Monoclinic Mg2Au3AgHg3 from first principles

This crystal was derived from Mg2Au3Ag4 (C2/m) by replacing 75% of the Ag by Hg in an ordered pattern.

We optimised the atoms and lattice with plane-wave PBEsol in VASP, keeping the symmetry. For comparison we relaxed it with the machine-learned potential MACE-MPA-0 and r2SCAN (VASP).

Computing times, on virtual CPUs of a shared Intel Xeon server
Method | k-points | One run
PBEsol (VASP) | 9×9×4 | 4.6 min on 1 CPU
r2SCAN-L (VASP) | 9×9×4 | 3 min on 4 CPUs
r2SCAN (VASP) | 9×9×4 | 2.3 min on 6 CPUs
MACE-MPA-0 | n/a | under 1 s on 1 CPU
One run is the wall time to compute the 9-atom cell from scratch, at fixed geometry with those k-points, plus any analysis of its bands, orbitals and charges, which differs between methods.

The density of states is a broadened average over interpolated bands, and can be 20% or more from the value at the Fermi level itself.

The crystal is monoclinic (Cm). Its primitive cell in JSON:
{"lattice_angstrom": [[4.7549, -2.0418, 0.0566], [4.7549, 2.0418, 0.0566], [-2.9695, 0.0, 8.4548]], "species": ["Mg", "Mg", "Hg", "Hg", "Hg", "Ag", "Au", "Au", "Au"], "fractional": [[0.336, 0.336, 0.7761], [0.6644, 0.6644, 0.2247], [0.9997, 0.9997, 0.6619], [0.9943, 0.9943, 0.3291], [0.6728, 0.6728, 0.8984], [0.3352, 0.3352, 0.1111], [0.0022, 0.0022, 0.0032], [0.3185, 0.3185, 0.4312], [0.677, 0.677, 0.5644]]}

Method | Formation energy (eV/atom) | Volume per atom (Å³) | Bulk modulus (GPa) | Density of states within 0.4 eV of E_F (states/eV per atom)
PBEsol | −0.245 | 18.32 | n/a | 0.25
MACE-MPA-0 | −0.191 | 19.55 | 65 | n/a
r2SCAN | −0.198 | 19.14 | n/a | 0.24

It has no band gap in PBEsol.

At 0 K, MACE-MPA-0 finds no imaginary vibration in a supercell of 36 atoms.